Relaxed structures: Ru3Pt

In Ru3Pt, every Pt atom was replaced by Co, Cu or Rh. Each began in the structure of Ru3Pt, and the atoms and the lattice relaxed within its symmetry.

Ru3Pt (Pmm2), relaxed in PBE (GPAW):
{"group": "Pmm2", "cell": {"a": 2.748, "b": 4.351, "c": 4.751}, "sites": [["Pt", "1d", 0.5, 0.5, 0.8357], ["Ru", "1a", 0, 0, 0.6595], ["Ru", "1b", 0, 0.5, 0.3338], ["Ru", "1c", 0.5, 0, 0.171]]}

Ru3Cu (Pmm2), relaxed in PBE (GPAW):
{"group": "Pmm2", "cell": {"a": 2.716, "b": 4.264, "c": 4.649}, "sites": [["Cu", "1d", 0.5, 0.5, 0.8358], ["Ru", "1a", 0, 0, 0.6676], ["Ru", "1b", 0, 0.5, 0.3404], ["Ru", "1c", 0.5, 0, 0.1561]]}

Ru3Rh (Pmm2), relaxed in PBEsol (VASP):
{"group": "Pmm2", "cell": {"a": 2.689, "b": 4.259, "c": 4.665}, "sites": [["Rh", "1d", 0.5, 0.5, 0.833], ["Ru", "1a", 0, 0, 0.6658], ["Ru", "1b", 0, 0.5, 0.3345], ["Ru", "1c", 0.5, 0, 0.1667]]}

Ru3Co (Pmm2), held on the lattice of Ru3Pt, spin-polarized, relaxed in PBEsol (VASP):
{"group": "Pmm2", "cell": {"a": 2.716, "b": 4.304, "c": 4.697}, "sites": [["Co", "1d", 0.5, 0.5, 0.8317], ["Ru", "1a", 0, 0, 0.6761], ["Ru", "1b", 0, 0.5, 0.335], ["Ru", "1c", 0.5, 0, 0.1571]]}
